Relaxed structures: BAs

One point defect at a time was put into BAs: B-on-As antisite; H interstitial. The perfect cell has 36 atoms. Its lattice was held, and the atoms relaxed.

A neutral B-on-As antisite in BAs (P63mc), 36-atom cell, relaxed in PBE (GPAW):
{"group": "R3m", "cell": {"a": 10.161, "c": 16.814}, "sites": [["As", "3a", 0, 0, 0.2226], ["As", "3a", 0, 0, 0.5554], ["As", "9b", 0.2182, 0.1091, 0.0538], ["As", "9b", 0.2189, 0.1095, 0.7251], ["As", "9b", 0.222, 0.4441, 0.056], ["As", "18c", 0, 0.3291, 0.8891], ["B", "3a", 0, 0, 0.3471], ["B", "3a", 0, 0, 0.679], ["B", "3a", 0, 0, 0.8909], ["B", "3a", 0, 0, 0.9985], ["B", "9b", 0.1955, 0.0977, 0.8513], ["B", "9b", 0.2217, 0.1109, 0.1795], ["B", "9b", 0.222, 0.444, 0.1804], ["B", "18c", 0.001, 0.3341, 0.3472]]}

A neutral H interstitial in BAs (P63mc), 36-atom cell, spin-polarized, relaxed in PBE (GPAW):
37
Lattice="0 5.8663 5.6046 -5.0804 2.9332 -5.6046 -5.0804 -2.9332 5.6046" pbc="T T T"
H -5.332 2.798 -4.272
B -6.3 2.239 -3.756
B -3.347 1.934 -3.506
B -5.087 4.949 -3.506
B -8.507 0.964 -0.711
B -5.105 0.967 -0.714
B -1.717 0.973 -0.743
B -6.804 3.91 -0.714
B -3.409 3.908 -0.72
B -5.105 6.841 -0.743
As -6.802 1.949 -0.016
As -3.408 1.951 -0.018
As -5.103 4.888 -0.018
B -5.062 -0.977 2.081
B -6.794 1.954 2.081
B -3.411 1.961 2.074
B -8.466 4.918 2.081
B -5.097 4.88 2.074
B -1.698 4.896 2.079
As -8.489 0.975 2.792
As -5.099 0.977 2.789
As -1.71 1.051 2.808
As -6.792 3.91 2.789
As -3.408 3.909 2.776
As -5.034 6.808 2.808
B -5.105 0.968 4.884
B -6.803 3.909 4.884
B -3.436 3.892 4.866
As -1.742 4.87 5.513
As -5.112 -0.984 5.607
As -6.795 1.953 5.59
As -3.415 1.951 5.595
As -8.497 4.879 5.607
As -5.107 4.882 5.595
As -5.075 1.009 8.391
As -6.752 3.915 8.391
As -3.41 3.907 8.423
